Crystal record: CuIrAl (Pmmm)

CuIrAl was modelled from RuRhAl (Pmmm; itself made from Al2Cu by substitution) by replacing Ru by Cu, then replacing Rh by Ir.

VASP relaxed the cell in PBEsol, with PBE PAW potentials (Al, Cu, Ir), a 500 eV cutoff, Gaussian smearing of 0.1 eV. A copy was also relaxed with the machine-learned potential PET-OMat-S.

Computing times, on virtual CPUs of a shared server
Method | k-points | One run
PBEsol (VASP) | 12×8×9 | 48 s on 1 CPU
r2SCAN (VASP) | 12×8×9 | 6.3 min on 1 CPU
PET-OMat-S | n/a | under 1 s on 1 CPU
One run is the wall time to compute the 3-atom cell from scratch, at fixed geometry with those k-points, plus any analysis of its bands, orbitals and charges, which differs between methods.

The density of states is a broadened average over interpolated bands, and can be 20% or more from the value at the Fermi level itself. The Fermi velocity is from interpolated bands, which at times puts it 10 to 20% too low.

The crystal is orthorhombic (Pmmm). Its primitive cell in POSCAR format:
CuIrAl
1.0
2.78 0 0
0 4.2227 0
0 0 4.1047
Al Cu Ir
1 1 1
Direct
0.5 0 0.5
0.5 0.5 0
0 0 0

Formation energy (eV/atom): PBEsol gives −0.234, PET-OMat-S gives −0.288
Volume per atom (Å³): PBEsol gives 16.06, PET-OMat-S gives 16.52
Bulk modulus (GPa): PBEsol gives 159, PET-OMat-S gives 147
Density of states at E_F (states/eV per atom): PBEsol gives 0.36
Shear modulus (GPa): PBEsol gives 62, PET-OMat-S gives 57
Debye temperature from elasticity (K): PBEsol gives 333, PET-OMat-S gives 322
Highest phonon at Γ (cm⁻¹): PBEsol gives 411, PET-OMat-S gives 391
Mean Fermi velocity (10⁵ m/s): PBEsol gives 7.9

It has no band gap in PBEsol, and the states at the Fermi level are mainly Ir d and Cu d.

At 0 K, PBEsol finds no imaginary vibration at the zone centre.